Relaxed structures: NbRu3Ni2Al4

One point defect at a time was put into NbRu3Ni2Al4: Al vacancy (next to 6 Al, 2 Ni and 6 Ru); Nb vacancy. The perfect cell has 40 atoms. Its lattice was held, and the atoms relaxed.

NbRu3Ni2Al4 (Amm2), relaxed in PBEsol:
{"group": "Amm2", "cell": {"a": 3.069, "b": 4.176, "c": 20.572}, "sites": [["Al", "2a", 0, 0, 0.0019], ["Al", "2a", 0, 0, 0.1971], ["Al", "2a", 0, 0, 0.6017], ["Al", "2a", 0, 0, 0.7982], ["Nb", "2a", 0, 0, 0.4], ["Ni", "2b", 0.5, 0, 0.0988], ["Ni", "2b", 0.5, 0, 0.9011], ["Ru", "2b", 0.5, 0, 0.3011], ["Ru", "2b", 0.5, 0, 0.5028], ["Ru", "2b", 0.5, 0, 0.6974]]}

A neutral Al vacancy (next to 6 Al, 2 Ni and 6 Ru) in NbRu3Ni2Al4 (Amm2), 40-atom cell, relaxed in r2SCAN:
39
Lattice="6.156 4.1815 0 6.156 -4.1815 0 -3.078 -2.0908 -10.328" pbc="T T T"
Ni -1.541 -2.104 -8.3
Ni 1.527 -2.104 -8.292
Ni 4.629 -2.078 -8.292
Ni 7.697 -2.078 -8.3
Nb 6.156 0 -8.266
Nb 3.097 -4.178 -8.227
Nb 0 0 -8.221
Nb 3.059 -0.003 -8.227
Ru 4.62 -4.181 -6.207
Ru 1.536 -0.001 -6.207
Ru 4.624 -0.001 -6.231
Ru 7.688 0.001 -6.231
Al -0.001 -2.08 -6.111
Al 3.078 -2.091 -6.131
Al 6.158 -2.102 -6.111
Al 3.078 2.091 -6.134
Ru 1.545 -2.095 -4.094
Ru 4.611 -2.087 -4.094
Ru 7.702 -2.086 -4.095
Al 3.097 0 -4.054
Al 6.156 0 -4.06
Al 9.215 0 -4.054
Ru 4.61 2.086 -4.095
Al 3.078 -2.091 -2.114
Al 6.16 -2.14 -2.138
Ni 1.525 0.001 -2.061
Ni 10.787 -0.001 -2.061
Al 3.078 2.091 -2.113
Al 6.152 2.14 -2.138
Ni 4.636 0.002 -2.027
Ni 7.676 -0.002 -2.027
Ru 4.621 -2.082 -0.057
Al 0 0 -0.066
Al 3.056 0.001 -0.075
Al 9.256 -0.001 -0.075
Ru 7.691 2.082 -0.057
Ru 7.697 -2.082 -0.043
Al 6.156 0 -0.047
Ru 4.616 2.082 -0.043

A neutral Al vacancy (next to 6 Al, 2 Ni and 6 Ru) in NbRu3Ni2Al4 (Amm2), 40-atom cell, relaxed in PBEsol:
39
Lattice="6.1381 4.1761 0 6.1381 -4.1761 0 -3.069 -2.0881 -10.2859" pbc="T T T"
Ni -1.536 -2.101 -8.263
Ni 1.522 -2.101 -8.257
Ni 4.616 -2.076 -8.257
Ni 7.674 -2.075 -8.263
Nb 3.087 -4.172 -8.192
Nb 0 0 -8.186
Nb 3.051 -0.004 -8.192
Nb 6.138 0 -8.229
Ru 4.61 -4.175 -6.173
Ru 1.528 -0.001 -6.173
Ru 4.609 -0.001 -6.202
Ru 7.667 0.001 -6.202
Al -0.002 -2.076 -6.104
Al 3.069 -2.088 -6.126
Al 6.14 -2.1 -6.104
Al 3.069 2.088 -6.128
Ru 1.539 -2.091 -4.089
Ru 4.599 -2.085 -4.089
Ru 7.679 -2.085 -4.091
Ru 4.597 2.085 -4.091
Al 3.083 0 -4.033
Al 6.138 0 -4.037
Al 9.193 0 -4.033
Al 3.069 -2.088 -2.107
Al 6.142 -2.146 -2.134
Al 3.069 2.088 -2.107
Al 6.134 2.146 -2.134
Ni 1.518 0.001 -2.049
Ni 4.624 0.002 -2.014
Ni 7.652 -0.002 -2.014
Ni 10.758 -0.001 -2.049
Ru 4.609 -2.079 -0.054
Al 3.047 0.001 -0.062
Al 9.229 -0.001 -0.062
Ru 7.667 2.079 -0.054
Ru 7.674 -2.079 -0.04
Al 0 0 -0.049
Al 6.138 0 -0.034
Ru 4.602 2.079 -0.04

A neutral Nb vacancy in NbRu3Ni2Al4 (Amm2), 40-atom cell, relaxed in r2SCAN:
39
Lattice="6.156 4.1815 0 6.156 -4.1815 0 -3.078 -2.0908 -10.328" pbc="T T T"
Al 6.154 -2.142 -10.324
Al 0.002 -2.039 -10.324
Nb 3.148 -4.179 -8.258
Ni -1.514 -2.091 -8.285
Ni 1.523 -2.097 -8.285
Ni 4.633 -2.085 -8.285
Ni 7.67 -2.09 -8.285
Nb 3.008 -0.002 -8.258
Nb 6.156 0 -8.266
Ru 4.633 -4.181 -6.249
Al 6.153 -2.135 -6.183
Al 0.003 -2.047 -6.183
Ru 1.523 0 -6.249
Ru 4.626 0 -6.227
Ru 7.686 0 -6.227
Al 3.078 2.091 -6.158
Al 3.078 -2.091 -6.145
Ru 1.533 -2.108 -4.059
Ru 4.623 -2.074 -4.059
Ru 7.697 -2.073 -4.075
Al 0 0 -4.089
Al 3.031 0 -4.128
Al 6.156 0 -4.078
Al 9.281 0 -4.128
Ru 4.615 2.073 -4.075
Al 3.078 -2.091 -2.093
Al 6.195 -2.09 -2.072
Al 3.078 2.091 -2.089
Al 6.117 2.09 -2.072
Ni 1.545 -0.013 -2.041
Ni 4.598 -0.012 -2.044
Ni 7.714 0.012 -2.044
Ni 10.767 0.013 -2.041
Ru 4.606 -2.092 -0.057
Ru 7.706 2.092 -0.057
Ru 7.69 -2.091 -0.041
Al 0 0 -0.031
Al 6.156 0 -0.039
Ru 4.622 2.091 -0.041

A neutral Nb vacancy in NbRu3Ni2Al4 (Amm2), 40-atom cell, relaxed in PBEsol:
39
Lattice="6.1381 4.1761 0 6.1381 -4.1761 0 -3.069 -2.0881 -10.2859" pbc="T T T"
Al 6.136 -2.14 -10.269
Al 0.002 -2.036 -10.269
Nb 3.132 -4.174 -8.222
Ni -1.508 -2.085 -8.249
Ni 1.517 -2.09 -8.249
Ni 4.621 -2.086 -8.249
Ni 7.646 -2.092 -8.249
Nb 3.006 -0.003 -8.222
Nb 6.138 0 -8.23
Ru 4.622 -4.176 -6.227
Al 6.135 -2.133 -6.176
Al 0.004 -2.043 -6.176
Ru 1.517 0 -6.227
Ru 4.613 0 -6.198
Ru 7.663 0 -6.198
Al 3.069 2.088 -6.151
Al 3.069 -2.088 -6.137
Ru 1.528 -2.106 -4.053
Ru 4.61 -2.071 -4.053
Ru 7.674 -2.07 -4.07
Al 0 0 -4.071
Al 3.021 0 -4.108
Al 6.138 0 -4.054
Al 9.255 0 -4.108
Ru 4.602 2.07 -4.07
Al 3.069 -2.088 -2.087
Al 6.177 -2.088 -2.065
Al 3.069 2.088 -2.081
Al 6.099 2.088 -2.065
Ni 1.54 -0.014 -2.027
Ni 4.583 -0.013 -2.031
Ni 7.693 0.013 -2.031
Ni 10.736 0.014 -2.027
Ru 4.592 -2.089 -0.053
Ru 7.684 2.089 -0.053
Ru 7.669 -2.088 -0.034
Al 0 0 -0.018
Al 6.138 0 -0.027
Ru 4.607 2.088 -0.034
